Relaxed structures: Zr3Co4Ge4

Biaxial strain was applied to Zr3Co4Ge4 in the (001) plane. Positive strain is tensile. Indices refer to the conventional cell of the ordered crystal (Immm). The atoms and the rest of the lattice relaxed, so that the only stress is the imposed one.

Zr3Co4Ge4 (Immm), relaxed in r2SCAN+rVV10:
{"group": "Immm", "cell": {"a": 3.818, "b": 6.565, "c": 12.856}, "sites": [["Co", "8l", 0, 0.2992, 0.3224], ["Ge", "4h", 0, 0.1999, 0.5], ["Ge", "4i", 0, 0, 0.2144], ["Zr", "2a", 0, 0, 0], ["Zr", "4j", 0, 0.5, 0.1296]]}

Zr3Co4Ge4 (Immm), -0.8% biaxial strain in the (001) plane, relaxed in r2SCAN:
{"group": "Immm", "cell": {"a": 3.798, "b": 6.534, "c": 12.953}, "sites": [["Co", "8l", 0, 0.2984, 0.3226], ["Ge", "4h", 0, 0.1995, 0.5], ["Ge", "4i", 0, 0, 0.2139], ["Zr", "2a", 0, 0, 0], ["Zr", "4j", 0, 0.5, 0.13]]}

Zr3Co4Ge4 (Immm), -0.8% biaxial strain in the (001) plane, relaxed in PBEsol:
{"group": "Immm", "cell": {"a": 3.778, "b": 6.492, "c": 12.879}, "sites": [["Co", "8l", 0, 0.299, 0.3232], ["Ge", "4h", 0, 0.1994, 0.5], ["Ge", "4i", 0, 0, 0.2144], ["Zr", "2a", 0, 0, 0], ["Zr", "4j", 0, 0.5, 0.129]]}

Zr3Co4Ge4 (Immm), -0.8% biaxial strain in the (001) plane, relaxed in r2SCAN+rVV10:
{"group": "Immm", "cell": {"a": 3.789, "b": 6.512, "c": 12.919}, "sites": [["Co", "8l", 0, 0.2984, 0.3227], ["Ge", "4h", 0, 0.1995, 0.5], ["Ge", "4i", 0, 0, 0.2139], ["Zr", "2a", 0, 0, 0], ["Zr", "4j", 0, 0.5, 0.1299]]}

Zr3Co4Ge4 (Immm), -0.8% biaxial strain in the (001) plane, relaxed in HSE06:
{"group": "Immm", "cell": {"a": 3.773, "b": 6.521, "c": 12.922}, "sites": [["Co", "8l", 0, 0.2965, 0.3214], ["Ge", "4h", 0, 0.1991, 0.5], ["Ge", "4i", 0, 0, 0.2123], ["Zr", "2a", 0, 0, 0], ["Zr", "4j", 0, 0.5, 0.1319]]}

Zr3Co4Ge4 (Immm), -1.6% biaxial strain in the (001) plane, relaxed in r2SCAN:
{"group": "Immm", "cell": {"a": 3.768, "b": 6.481, "c": 13.019}, "sites": [["Co", "8l", 0, 0.2976, 0.323], ["Ge", "4h", 0, 0.1991, 0.5], ["Ge", "4i", 0, 0, 0.2134], ["Zr", "2a", 0, 0, 0], ["Zr", "4j", 0, 0.5, 0.1302]]}

Zr3Co4Ge4 (Immm), -1.6% biaxial strain in the (001) plane, relaxed in PBEsol:
{"group": "Immm", "cell": {"a": 3.747, "b": 6.44, "c": 12.948}, "sites": [["Co", "8l", 0, 0.298, 0.3236], ["Ge", "4h", 0, 0.1991, 0.5], ["Ge", "4i", 0, 0, 0.2139], ["Zr", "2a", 0, 0, 0], ["Zr", "4j", 0, 0.5, 0.1293]]}

Zr3Co4Ge4 (Immm), -1.6% biaxial strain in the (001) plane, relaxed in r2SCAN+rVV10:
{"group": "Immm", "cell": {"a": 3.758, "b": 6.459, "c": 12.985}, "sites": [["Co", "8l", 0, 0.2976, 0.3231], ["Ge", "4h", 0, 0.199, 0.5], ["Ge", "4i", 0, 0, 0.2134], ["Zr", "2a", 0, 0, 0], ["Zr", "4j", 0, 0.5, 0.1302]]}

Zr3Co4Ge4 (Immm), -1.6% biaxial strain in the (001) plane, relaxed in HSE06:
{"group": "Immm", "cell": {"a": 3.743, "b": 6.469, "c": 12.98}, "sites": [["Co", "8l", 0, 0.2959, 0.3217], ["Ge", "4h", 0, 0.1987, 0.5], ["Ge", "4i", 0, 0, 0.2119], ["Zr", "2a", 0, 0, 0], ["Zr", "4j", 0, 0.5, 0.1319]]}

Zr3Co4Ge4 (Immm), -2.4% biaxial strain in the (001) plane, relaxed in r2SCAN:
{"group": "Immm", "cell": {"a": 3.737, "b": 6.428, "c": 13.087}, "sites": [["Co", "8l", 0, 0.2967, 0.3233], ["Ge", "4h", 0, 0.1986, 0.5], ["Ge", "4i", 0, 0, 0.213], ["Zr", "2a", 0, 0, 0], ["Zr", "4j", 0, 0.5, 0.1305]]}

Zr3Co4Ge4 (Immm), -2.4% biaxial strain in the (001) plane, relaxed in PBEsol:
{"group": "Immm", "cell": {"a": 3.717, "b": 6.387, "c": 13.018}, "sites": [["Co", "8l", 0, 0.297, 0.324], ["Ge", "4h", 0, 0.1987, 0.5], ["Ge", "4i", 0, 0, 0.2134], ["Zr", "2a", 0, 0, 0], ["Zr", "4j", 0, 0.5, 0.1296]]}

Zr3Co4Ge4 (Immm), -2.4% biaxial strain in the (001) plane, relaxed in r2SCAN+rVV10:
{"group": "Immm", "cell": {"a": 3.728, "b": 6.407, "c": 13.053}, "sites": [["Co", "8l", 0, 0.2967, 0.3234], ["Ge", "4h", 0, 0.1986, 0.5], ["Ge", "4i", 0, 0, 0.2129], ["Zr", "2a", 0, 0, 0], ["Zr", "4j", 0, 0.5, 0.1304]]}

Zr3Co4Ge4 (Immm), -2.4% biaxial strain in the (001) plane, relaxed in HSE06:
{"group": "Immm", "cell": {"a": 3.712, "b": 6.416, "c": 13.041}, "sites": [["Co", "8l", 0, 0.2951, 0.322], ["Ge", "4h", 0, 0.1982, 0.5], ["Ge", "4i", 0, 0, 0.2116], ["Zr", "2a", 0, 0, 0], ["Zr", "4j", 0, 0.5, 0.132]]}

Zr3Co4Ge4 (Immm), -2.4% biaxial strain in the (001) plane, other dimensions held, relaxed in r2SCAN:
{"group": "Immm", "cell": {"a": 3.737, "b": 6.428, "c": 12.889}, "sites": [["Co", "8l", 0, 0.2976, 0.3232], ["Ge", "4h", 0, 0.199, 0.5], ["Ge", "4i", 0, 0, 0.2133], ["Zr", "2a", 0, 0, 0], ["Zr", "4j", 0, 0.5, 0.1299]]}

Zr3Co4Ge4 (Immm), -2.4% biaxial strain in the (001) plane, other dimensions held, relaxed in PBEsol:
{"group": "Immm", "cell": {"a": 3.717, "b": 6.387, "c": 12.813}, "sites": [["Co", "8l", 0, 0.298, 0.3238], ["Ge", "4h", 0, 0.199, 0.5], ["Ge", "4i", 0, 0, 0.2137], ["Zr", "2a", 0, 0, 0], ["Zr", "4j", 0, 0.5, 0.129]]}

Zr3Co4Ge4 (Immm), -2.4% biaxial strain in the (001) plane, other dimensions held, relaxed in r2SCAN+rVV10:
{"group": "Immm", "cell": {"a": 3.728, "b": 6.407, "c": 12.856}, "sites": [["Co", "8l", 0, 0.2976, 0.3233], ["Ge", "4h", 0, 0.1989, 0.5], ["Ge", "4i", 0, 0, 0.2132], ["Zr", "2a", 0, 0, 0], ["Zr", "4j", 0, 0.5, 0.1298]]}

Zr3Co4Ge4 (Immm), -2.4% biaxial strain in the (001) plane, other dimensions held, relaxed in HSE06:
{"group": "Immm", "cell": {"a": 3.712, "b": 6.416, "c": 12.868}, "sites": [["Co", "8l", 0, 0.2959, 0.322], ["Ge", "4h", 0, 0.1986, 0.5], ["Ge", "4i", 0, 0, 0.2118], ["Zr", "2a", 0, 0, 0], ["Zr", "4j", 0, 0.5, 0.1315]]}
